Relaxed structures: GaBAsSb

Films of GaBAsSb with (11-20) faces were cut to different thicknesses. Each has the bulk's composition, and bare surfaces. Indices refer to the conventional cell of the ordered crystal (R3m). The in-plane lattice was held at the bulk's, and all atoms relaxed.

GaBAsSb (R3m), relaxed in PBEsol (GPAW):
{"group": "R3m", "cell": {"a": 3.843, "c": 19.104}, "sites": [["As", "3a", 0, 0, 0.8859], ["B", "3a", 0, 0, 0.9946], ["Ga", "3a", 0, 0, 0.5037], ["Sb", "3a", 0, 0, 0.3658]]}

The (11-20) surface of GaBAsSb (R3m), 3.8 Å film, relaxed in PBEsol (GPAW):
8
Lattice="6.7433 0.0027 0 -2.1921 6.2842 0 0 0 14.9203" pbc="T T F"
As 3.795 2.334 6.159
Sb -1.115 5.29 6.444
B 5.368 3.168 7.097
Ga 3.288 0.211 7.265
Ga 2.192 3.353 7.655
B 6.464 0.026 7.824
Sb -0.019 2.148 8.476
As 2.699 5.476 8.761

The (11-20) surface of GaBAsSb (R3m), 5.8 Å film, relaxed in PBEsol (GPAW):
12
Lattice="6.7433 0.0027 0 -2.1921 6.2842 0 0 0 16.8406" pbc="T T F"
As 3.652 2.506 6.177
Sb -1.318 5.392 6.369
Ga 3.274 0.15 6.794
B 5.374 3.201 6.96
Sb -0.003 2.177 8.42
Ga 2.609 3.01 8.42
As 2.64 5.471 8.42
B -2.138 6.137 8.42
B 5.374 3.201 9.881
Ga 3.274 0.15 10.046
Sb -1.318 5.392 10.471
As 3.652 2.506 10.663

The (11-20) surface of GaBAsSb (R3m), 7.7 Å film, relaxed in PBEsol (GPAW):
16
Lattice="6.7433 0.0027 0 -2.1921 6.2842 0 0 0 18.7609" pbc="T T F"
As 3.671 2.488 6.072
Sb -1.326 5.403 6.468
Ga 3.247 0.217 6.91
B 5.332 3.195 6.957
Ga 2.486 3.068 8.209
Sb -0.052 2.219 8.424
As 2.593 5.493 8.505
B 4.529 6.208 8.464
As 3.689 2.351 10.256
B 5.625 3.066 10.297
Sb -1.148 5.361 10.337
Ga 1.39 6.21 10.552
B 6.428 0.053 11.804
Ga 2.15 3.36 11.851
Sb -0.23 2.261 12.293
As 2.575 5.63 12.689
